Computed properties of Y2Mn2CoNiGe4 (C222)

This crystal was built from YMnFeGe2 (I-4m2) by replacing 50% of the Fe by Co in an ordered pattern, then replacing Fe by Ni.

Our DFT code relaxed the cell in r2SCAN, with our DFT code's soft PAW datasets, plane waves to 500 eV, Gaussian smearing of 0.1 eV. A copy was also relaxed with the hybrid HISS (our DFT code), PBEsol (our DFT code) and the machine-learned potential MACE-MPA-0.

Computing times, on virtual CPUs of a shared AMD EPYC server
Method | k-points | One run
r2SCAN (our DFT code) | 6×6×6 | 2.7 min on 2 CPUs
PBEsol (our DFT code) | 6×6×6 | 2.3 min on 2 CPUs
MVS (VASP) | 6×6×6 | not given
r2SCAN+rVV10 (our DFT code) | 6×6×6 | 1.8 min on 2 CPUs
HSE06 (our DFT code) | 6×6×6 | 3.2 min on 12 CPUs
HISS (our DFT code) | 6×6×6 | 2.4 min on 16 CPUs
MACE-MPA-0 | n/a | under 1 s on 1 CPU
PBEsol+DMFT (w2dynamics) | 6×8×8 | not given
One run is the wall time to compute the 10-atom cell from scratch, at fixed geometry with those k-points, plus any analysis of its bands, orbitals and charges, which differs between methods. DMFT's k-points and times are for primitive cells, which can have fewer atoms, and one run covers its bands and all the iterations of its loop.

r2SCAN tends to overstate a metal's moments. The formation energy's elemental references include antiferromagnetic fcc Mn. HISS tends to make a metal's bands too wide and its moments too large, so a GGA is often nearer to measurement. HISS is a doubly range-separated hybrid on PBE, with exact exchange only at middle range. The density of states is a broadened average over interpolated bands, and can be 20% or more from the value at the Fermi level itself. Bulk Y2Mn2CoNiGe4 was computed with parallel spins. At its relaxed geometry under PBEsol, the lower of two antiparallel starts ends within 15 meV per magnetic atom, so the true order is left open. That test may not hold for r2SCAN, which finds much larger moments.

Orthorhombic, C222 (No. 21), with a = 5.657 Å, b = 10.520 Å, c = 5.652 Å
Mn 2c (0, 1/2, 1/2), 2a (0, 0, 0)
Co 2d (0, 0, 1/2)
Ni 2b (0, 1/2, 0)
Ge 8l (0.249, 0.1315, 0.250)
Y 4k (1/4, 3/4, 0.250)

Formation energy (eV/atom): r2SCAN gives −0.622, PBEsol gives −0.585, MACE-MPA-0 gives −0.566
Spin moment per atom (μB): r2SCAN gives 0.84, HISS gives 1.06, PBEsol gives 0.50
Volume per atom (Å³): r2SCAN gives 16.82, PBEsol gives 15.93, MACE-MPA-0 gives 16.81
Bulk modulus (GPa): PBEsol gives 118, MACE-MPA-0 gives 98
Density of states at E_F (states/eV per atom): r2SCAN gives 0.42, HISS gives 0.18, PBEsol gives 0.92
Shear modulus (GPa): PBEsol gives 58, MACE-MPA-0 gives 53

It has no band gap in r2SCAN. It has none in HISS either. Dynamical mean-field theory (PBEsol+DMFT in w2dynamics; U = 7.3 eV and J = 0.88 eV on Co d; U = 6 eV and J = 0.76 eV on Mn d; U = 8.5 eV and J = 0.93 eV on Ni d) describes the paramagnet at 600 K. Such results depend on U and J. The paramagnet is a bad metal, in which d electrons of Mn scatter too strongly to form quasiparticles, so it has no mass enhancement. It has unscreened d moments of up to 2.9 μB.

At 0 K, r2SCAN finds no imaginary vibration at the zone centre.